Relaxed structures: Cu2ZnSnSe4

In Cu2ZnSnSe4, one Cu atom in 10 was replaced by Fe or Pt. All runs used one cell of 40 atoms, in which the atoms and the lattice relaxed.

Cu2ZnSnSe4 (I-42m), relaxed in HISS (our DFT code):
{"group": "I-42m", "cell": {"a": 5.677, "c": 11.472}, "sites": [["Cu", "4d", 0, 0.5, 0.25], ["Se", "8i", 0.2446, 0.2446, 0.1305], ["Sn", "2b", 0, 0, 0.5], ["Zn", "2a", 0, 0, 0]]}

Fe substituting for Cu in Cu2ZnSnSe4 (I-42m), 1 in 10, spin-polarized, relaxed in r2SCAN (our DFT code):
{"group": "I-4", "cell": {"a": 12.749, "c": 11.442}, "sites": [["Cu", "2c", 0, 0.5, 0.25], ["Cu", "8g", 0.0995, 0.1993, 0.7491], ["Cu", "8g", 0.0996, 0.1996, 0.2499], ["Fe", "2d", 0, 0.5, 0.75], ["Se", "8g", 0.0438, 0.3469, 0.8667], ["Se", "8g", 0.0482, 0.8562, 0.6342], ["Se", "8g", 0.0523, 0.8445, 0.1342], ["Se", "8g", 0.056, 0.3517, 0.3648], ["Se", "8g", 0.2439, 0.748, 0.8645], ["Sn", "2a", 0, 0, 0], ["Sn", "8g", 0.0999, 0.7012, 0.4985], ["Zn", "2b", 0, 0, 0.5], ["Zn", "8g", 0.1022, 0.7002, 0.0011]]}

Fe substituting for Cu in Cu2ZnSnSe4 (I-42m), 1 in 10, spin-polarized, relaxed in PBEsol (our DFT code):
{"group": "I-4", "cell": {"a": 12.677, "c": 11.327}, "sites": [["Cu", "2c", 0, 0.5, 0.25], ["Cu", "8g", 0.0987, 0.1994, 0.2499], ["Cu", "8g", 0.0996, 0.2002, 0.7493], ["Fe", "2d", 0, 0.5, 0.75], ["Se", "8g", 0.0416, 0.3482, 0.863], ["Se", "8g", 0.0476, 0.8574, 0.6364], ["Se", "8g", 0.0535, 0.8433, 0.1356], ["Se", "8g", 0.0569, 0.352, 0.3631], ["Se", "8g", 0.2431, 0.7483, 0.8622], ["Sn", "2a", 0, 0, 0], ["Sn", "8g", 0.0999, 0.7009, 0.4992], ["Zn", "2b", 0, 0, 0.5], ["Zn", "8g", 0.1027, 0.6998, 0.0005]]}

Fe substituting for Cu in Cu2ZnSnSe4 (I-42m), 1 in 10, spin-polarized, relaxed in r2SCAN+rVV10 (our DFT code):
{"group": "I-4", "cell": {"a": 12.685, "c": 11.384}, "sites": [["Cu", "2c", 0, 0.5, 0.25], ["Cu", "8g", 0.0994, 0.1992, 0.7493], ["Cu", "8g", 0.0997, 0.1996, 0.2499], ["Fe", "2d", 0, 0.5, 0.75], ["Se", "8g", 0.0436, 0.3468, 0.8663], ["Se", "8g", 0.0482, 0.8562, 0.6343], ["Se", "8g", 0.0523, 0.8443, 0.1344], ["Se", "8g", 0.0561, 0.3518, 0.3646], ["Se", "8g", 0.2437, 0.7478, 0.8641], ["Sn", "2a", 0, 0, 0], ["Sn", "8g", 0.1001, 0.701, 0.4985], ["Zn", "2b", 0, 0, 0.5], ["Zn", "8g", 0.1021, 0.7001, 0.001]]}

Pt substituting for Cu in Cu2ZnSnSe4 (I-42m), 1 in 10, relaxed in r2SCAN (our DFT code):
{"group": "I-4", "cell": {"a": 12.738, "c": 11.464}, "sites": [["Cu", "2c", 0, 0.5, 0.25], ["Cu", "8g", 0.0993, 0.2, 0.751], ["Cu", "8g", 0.1004, 0.199, 0.2505], ["Pt", "2d", 0, 0.5, 0.75], ["Se", "8g", 0.0446, 0.3451, 0.8691], ["Se", "8g", 0.048, 0.8548, 0.6332], ["Se", "8g", 0.0515, 0.845, 0.1349], ["Se", "8g", 0.0548, 0.3514, 0.3652], ["Se", "8g", 0.2423, 0.7465, 0.8633], ["Sn", "2a", 0, 0, 0], ["Sn", "8g", 0.1021, 0.7005, 0.4976], ["Zn", "2b", 0, 0, 0.5], ["Zn", "8g", 0.1011, 0.6997, 0.0018]]}

Pt substituting for Cu in Cu2ZnSnSe4 (I-42m), 1 in 10, relaxed in PBEsol (our DFT code):
{"group": "I-4", "cell": {"a": 12.681, "c": 11.349}, "sites": [["Cu", "2c", 0, 0.5, 0.25], ["Cu", "8g", 0.0994, 0.1993, 0.7507], ["Cu", "8g", 0.1003, 0.1992, 0.2509], ["Pt", "2d", 0, 0.5, 0.75], ["Se", "8g", 0.0435, 0.3443, 0.8671], ["Se", "8g", 0.0477, 0.8558, 0.6351], ["Se", "8g", 0.0515, 0.8439, 0.1367], ["Se", "8g", 0.0556, 0.3518, 0.3635], ["Se", "8g", 0.2412, 0.7462, 0.8611], ["Sn", "2a", 0, 0, 0], ["Sn", "8g", 0.1024, 0.7004, 0.4977], ["Zn", "2b", 0, 0, 0.5], ["Zn", "8g", 0.1014, 0.6999, 0.0019]]}

Pt substituting for Cu in Cu2ZnSnSe4 (I-42m), 1 in 10, relaxed in SG4 (VASP):
{"group": "I-4", "cell": {"a": 12.678, "c": 11.343}, "sites": [["Cu", "2c", 0, 0.5, 0.25], ["Cu", "8g", 0.0993, 0.1994, 0.7506], ["Cu", "8g", 0.1002, 0.1992, 0.2508], ["Pt", "2d", 0, 0.5, 0.75], ["Se", "8g", 0.0435, 0.3445, 0.8671], ["Se", "8g", 0.0479, 0.8555, 0.6349], ["Se", "8g", 0.0515, 0.8441, 0.1365], ["Se", "8g", 0.0552, 0.3517, 0.3637], ["Se", "8g", 0.2415, 0.7463, 0.8612], ["Sn", "2a", 0, 0, 0], ["Sn", "8g", 0.1025, 0.7003, 0.4978], ["Zn", "2b", 0, 0, 0.5], ["Zn", "8g", 0.1016, 0.6998, 0.0019]]}

Pt substituting for Cu in Cu2ZnSnSe4 (I-42m), 1 in 10, relaxed in r2SCAN+rVV10 (our DFT code):
{"group": "I-4", "cell": {"a": 12.678, "c": 11.404}, "sites": [["Cu", "2c", 0, 0.5, 0.25], ["Cu", "8g", 0.0992, 0.1996, 0.7508], ["Cu", "8g", 0.1005, 0.1992, 0.2506], ["Pt", "2d", 0, 0.5, 0.75], ["Se", "8g", 0.0444, 0.3446, 0.8689], ["Se", "8g", 0.048, 0.855, 0.6334], ["Se", "8g", 0.0513, 0.8447, 0.1352], ["Se", "8g", 0.055, 0.3515, 0.365], ["Se", "8g", 0.2421, 0.7463, 0.863], ["Sn", "2a", 0, 0, 0], ["Sn", "8g", 0.1022, 0.7003, 0.4977], ["Zn", "2b", 0, 0, 0.5], ["Zn", "8g", 0.1012, 0.6998, 0.0019]]}

Pt substituting for Cu in Cu2ZnSnSe4 (I-42m), 1 in 10, relaxed in HSE06 (our DFT code):
{"group": "I-4", "cell": {"a": 12.745, "c": 11.59}, "sites": [["Cu", "2c", 0, 0.5, 0.25], ["Cu", "8g", 0.0986, 0.2016, 0.7512], ["Cu", "8g", 0.1002, 0.1985, 0.2497], ["Pt", "2d", 0, 0.5, 0.75], ["Se", "8g", 0.046, 0.3482, 0.8724], ["Se", "8g", 0.0485, 0.8526, 0.6305], ["Se", "8g", 0.0519, 0.8476, 0.1324], ["Se", "8g", 0.0529, 0.3502, 0.3669], ["Se", "8g", 0.2437, 0.7469, 0.8663], ["Sn", "2a", 0, 0, 0], ["Sn", "8g", 0.102, 0.7006, 0.497], ["Zn", "2b", 0, 0, 0.5], ["Zn", "8g", 0.1007, 0.6994, 0.0025]]}
